SrCa3Pt6Zn2 (R3m)

SrCa3Pt6Zn2 was built from Ca2Pt3Zn (R-3m) by replacing 25% of the Ca by Sr in an ordered pattern.

The DFT code relaxed the cell in r2SCAN, with the DFT code's soft PAW datasets, plane waves to 500 eV, Gaussian smearing of 0.1 eV. A copy was also relaxed with PBEsol and the machine-learned potential PET-MAD-S 1.6.

Computing times, on virtual CPUs of a shared AMD EPYC server
Method | k-points | One run
r2SCAN | 7×7×7 | 2.6 min on 1 CPU
PBEsol | 7×7×7 | 2 min on 1 CPU
PET-MAD-S 1.6 | n/a | under 1 s on 1 CPU
One run is the wall time to compute the 12-atom cell from scratch, at fixed geometry with those k-points, plus any analysis of its bands, orbitals and charges, which differs between methods.

The density of states is a broadened average over interpolated bands, and can be 20% or more from the value at the Fermi level itself.

Property | Method and value
Formation energy (eV/atom) | r2SCAN gives −0.950, PBEsol gives −0.858, PET-MAD-S 1.6 gives −0.967
Volume per atom (Å³) | r2SCAN gives 18.73, PBEsol gives 18.34, PET-MAD-S 1.6 gives 18.89
Bulk modulus (GPa) | PBEsol gives 123, PET-MAD-S 1.6 gives 110
Density of states within 0.4 eV of E_F (states/eV per atom) | r2SCAN gives 0.34, PBEsol gives 0.36
Shear modulus (GPa) | PBEsol gives 53, PET-MAD-S 1.6 gives 53

It has no band gap in r2SCAN.

At 0 K, r2SCAN finds no imaginary vibration at the zone centre. Its r2SCAN energy of mixing from Ca2Pt3Zn and Sr2Pt3Zn in the R-3m structure is +5 meV/atom.

The crystal is trigonal (R3m). Its primitive cell in fractional coordinates:
a, b, c = 5.594, 5.594, 8.9 Å; α, β, γ = 71.68°, 108.32°, 120°
Sr 0.188 0.812 0.5639
Ca 0.6873 0.3127 0.062
Ca 0.3138 0.6862 0.9415
Ca 0.8121 0.1879 0.4364
Zn 0 0 0
Zn 0.4997 0.5003 0.4991
Pt 0.2496 0.253 0.2462
Pt 0.7506 0.7483 0.7529
Pt 0.747 0.7504 0.2462
Pt 0.2517 0.2494 0.7529
Pt 0.2496 0.7504 0.2462
Pt 0.7506 0.2494 0.7529